Computed properties of In2Al3AsSb4 (R3m)

The starting structure is that of AlSb (F-43m), with 1/5 of the Sb replaced by As and 2/5 of the Al replaced by In in one ordered arrangement.

How was it computed?
PBE: plane-wave DFT (VASP), gave the structure
MACE-MPA-0: machine-learned potential, relaxed for itself

Computing times, on virtual CPUs of a shared server
Method | k-points | One run
PBE (VASP) | 6×6×6 | 4.4 min on 1 CPU
MACE-MPA-0 | n/a | under 1 s on 1 CPU
One run is the wall time to compute the 10-atom cell from scratch, at fixed geometry with those k-points, plus any analysis of its bands, orbitals and charges, which differs between methods.

Where are the atoms?
data_In2Al3AsSb4
_symmetry_space_group_name_H-M 'R3m'
_symmetry_Int_Tables_number 160
_cell_length_a 4.45
_cell_length_b 4.45
_cell_length_c 54.681
_cell_angle_alpha 90
_cell_angle_beta 90
_cell_angle_gamma 120
loop_
_atom_site_label
_atom_site_fract_x
_atom_site_fract_y
_atom_site_fract_z
Al1 0 0 0
Al2 0 0 0.3988
Al3 0 0 0.2031
As1 0 0 0.5482
In1 0 0 0.8004
In2 0 0 0.5972
Sb1 0 0 0.3494
Sb2 0 0 0.7481
Sb3 0 0 0.1538
Sb4 0 0 0.9509

What does the calculation predict?
Property | PBE | MACE-MPA-0
Formation energy (eV/atom) | −0.145 | −0.148
Volume per atom (Å³) | 31.26 | 30.86
Bulk modulus (GPa) | n/a | 47
Highest TO phonon at Γ (cm⁻¹) | 311 | 293

It has no band gap in PBE.

What is known of its stability?
At 0 K, PBE finds no imaginary vibration at the zone centre.